Relaxed structures: Sn3N4

A uniaxial stress strained Sn3N4 along [1-100]. Positive strain is tensile. The atoms and the rest of the lattice relaxed, so that the only stress is the imposed one.

Sn3N4 (P31c), -2.4% uniaxial strain along [1-100], relaxed in PBEsol:
{"group": "Cc", "cell": {"a": 9.189, "b": 15.393, "c": 6.633, "beta": 90.4}, "sites": [["N", "4a", 0.0002, 0.3341, 0.1584], ["N", "4a", 0.0003, 0.0004, 0.5336], ["N", "4a", 0.1417, 0.478, 0.502], ["N", "4a", 0.1501, 0.1878, 0.4949], ["N", "4a", 0.2088, 0.1688, 0.9939], ["N", "4a", 0.3227, 0.0078, 0.7672], ["N", "4a", 0.3299, 0.34, 0.2697], ["N", "4a", 0.3464, 0.335, 0.7711], ["Sn", "4a", 0.0389, 0.4602, 0.231], ["Sn", "4a", 0.1661, 0.2514, 0.2243], ["Sn", "4a", 0.2116, 0.0374, 0.0244], ["Sn", "4a", 0.2953, 0.2067, 0.7243], ["Sn", "4a", 0.3351, 0.413, 0.5267], ["Sn", "4a", 0.4529, 0.3711, 0.0285]]}

Sn3N4 (P31c), -1.2% uniaxial strain along [1-100], relaxed in PBEsol:
{"group": "Cc", "cell": {"a": 9.148, "b": 15.582, "c": 6.612, "beta": 90.19}, "sites": [["N", "4a", 0.0003, 0.0002, 0.5258], ["N", "4a", 0.1413, 0.4788, 0.5005], ["N", "4a", 0.1492, 0.1892, 0.497], ["N", "4a", 0.2096, 0.1692, 0.9963], ["N", "4a", 0.3227, 0.0071, 0.769], ["N", "4a", 0.3286, 0.3414, 0.2693], ["N", "4a", 0.3489, 0.3351, 0.7697], ["N", "4a", 0.4998, 0.1661, 0.6597], ["Sn", "4a", 0.0384, 0.4588, 0.2293], ["Sn", "4a", 0.1663, 0.252, 0.2257], ["Sn", "4a", 0.2122, 0.0391, 0.0267], ["Sn", "4a", 0.2951, 0.2084, 0.7257], ["Sn", "4a", 0.3343, 0.4136, 0.5272], ["Sn", "4a", 0.4537, 0.3724, 0.0282]]}

Sn3N4 (P31c), +1.2% uniaxial strain along [1-100], relaxed in PBEsol:
{"group": "Cc", "cell": {"a": 9.064, "b": 15.961, "c": 6.568, "beta": 90.17}, "sites": [["N", "4a", 0.0002, 0.3328, 0.3397], ["N", "4a", 0.1401, 0.48, 0.0041], ["N", "4a", 0.1482, 0.1907, 0.0003], ["N", "4a", 0.2117, 0.1695, 0.4995], ["N", "4a", 0.3221, 0.0077, 0.7311], ["N", "4a", 0.3272, 0.3434, 0.2307], ["N", "4a", 0.3502, 0.3353, 0.7311], ["N", "4a", 0.4997, 0.4998, 0.9782], ["Sn", "4a", 0.0376, 0.4559, 0.2761], ["Sn", "4a", 0.1679, 0.2527, 0.2721], ["Sn", "4a", 0.2126, 0.0416, 0.4713], ["Sn", "4a", 0.2951, 0.211, 0.772], ["Sn", "4a", 0.3321, 0.4145, 0.9713], ["Sn", "4a", 0.4552, 0.3747, 0.4724]]}

Sn3N4 (P31c), +2.4% uniaxial strain along [1-100], relaxed in PBEsol:
{"group": "Cc", "cell": {"a": 9.023, "b": 16.15, "c": 6.546, "beta": 90.32}, "sites": [["N", "4a", 0.0006, 0.3321, 0.3399], ["N", "4a", 0.1395, 0.4805, 0.0069], ["N", "4a", 0.1475, 0.1916, 0.9988], ["N", "4a", 0.213, 0.1696, 0.4975], ["N", "4a", 0.3217, 0.0086, 0.7326], ["N", "4a", 0.3267, 0.3444, 0.2306], ["N", "4a", 0.3503, 0.3355, 0.7312], ["N", "4a", 0.4994, 0.4996, 0.9765], ["Sn", "4a", 0.0374, 0.4544, 0.2794], ["Sn", "4a", 0.169, 0.253, 0.2711], ["Sn", "4a", 0.2128, 0.0427, 0.4711], ["Sn", "4a", 0.2952, 0.2121, 0.7709], ["Sn", "4a", 0.3309, 0.4149, 0.9705], ["Sn", "4a", 0.4561, 0.3758, 0.4729]]}

Sn3N4 (P31c), +2.4% uniaxial strain along [1-100], other dimensions held, relaxed in PBEsol:
{"group": "Cc", "cell": {"a": 9.106, "b": 16.15, "c": 6.59, "beta": 90.0}, "sites": [["N", "4a", 0.0003, 0.3326, 0.1654], ["N", "4a", 0.1387, 0.4798, 0.4969], ["N", "4a", 0.1482, 0.1916, 0.5014], ["N", "4a", 0.2132, 0.1699, 0.0024], ["N", "4a", 0.3204, 0.0093, 0.7659], ["N", "4a", 0.3257, 0.3452, 0.2668], ["N", "4a", 0.3531, 0.3354, 0.7664], ["N", "4a", 0.4995, 0.4998, 0.5203], ["Sn", "4a", 0.0367, 0.4553, 0.2238], ["Sn", "4a", 0.1687, 0.2531, 0.2292], ["Sn", "4a", 0.2121, 0.0425, 0.0271], ["Sn", "4a", 0.2957, 0.2118, 0.7297], ["Sn", "4a", 0.3314, 0.4151, 0.5279], ["Sn", "4a", 0.4565, 0.3751, 0.0267]]}
